Orthorhombic InGaB2Sb4 from first principles

InGaB2Sb4 was modelled from InGaB2P4 (Amm2; itself made from GaP by substitution) by replacing P by Sb.

Our DFT code relaxed the cell in PBEsol, with our DFT code's soft PAW datasets, plane waves to 420 eV, Gaussian smearing of 0.1 eV. A copy was also relaxed with the hybrid HSE06 (our DFT code).

Computing times, on virtual CPUs of a shared AMD EPYC server
Method | k-points | One run
PBEsol (our DFT code) | 7×4×4 | 58 s on 1 CPU
r2SCAN (VASP) | 7×4×4 | not given
HISS (our DFT code) | 7×4×4 | 65 s on 4 CPUs
HSE06 (our DFT code) | 7×4×4 | 66 s on 4 CPUs
One run is the wall time to compute the 8-atom cell from scratch, at fixed geometry with those k-points, plus any analysis of its bands, orbitals and charges, which differs between methods.

The hardness isn't simulated, but is estimated as 0.151 times the shear modulus, by Teter's empirical rule. In tests on known covalent crystals, that was typically within 20% of the measured hardness, and at times 50% off. It leaves out the hardening of real samples by alloying, dopants and other defects.

The crystal is orthorhombic (Amm2). Its primitive cell in JSON:
{"lattice_angstrom": [[4.0116, 0.0, 0.0], [0.0, 4.0166, 5.9835], [0.0, -4.0166, 5.9835]], "species": ["B", "B", "Sb", "Sb", "Sb", "Sb", "Ga", "In"], "fractional": [[0.5, 0.0, 0.5002], [0.5, 0.5002, 0.0], [0.5, 0.6415, 0.6415], [0.0, 0.597, 0.1093], [0.0, 0.1093, 0.597], [0.5, 0.1524, 0.1524], [0.0, 0.4992, 0.4992], [0.0, 0.0004, 0.0004]]}

Property | Method and value
Formation energy (eV/atom) | PBEsol gives 0.349, HSE06 gives 0.280
Volume per atom (Å³) | PBEsol gives 24.10, HSE06 gives 24.34
Bulk modulus (GPa) | PBEsol gives 66
Vickers hardness estimate (GPa) | PBEsol gives 4.8

It has no band gap in PBEsol. It has none in HSE06 either. The hybrid HISS in our DFT code disagrees on the Vickers hardness estimate, giving 7.5 GPa.

At 0 K, PBEsol finds no imaginary vibration at the zone centre. In PBEsol it is unstable against its elements.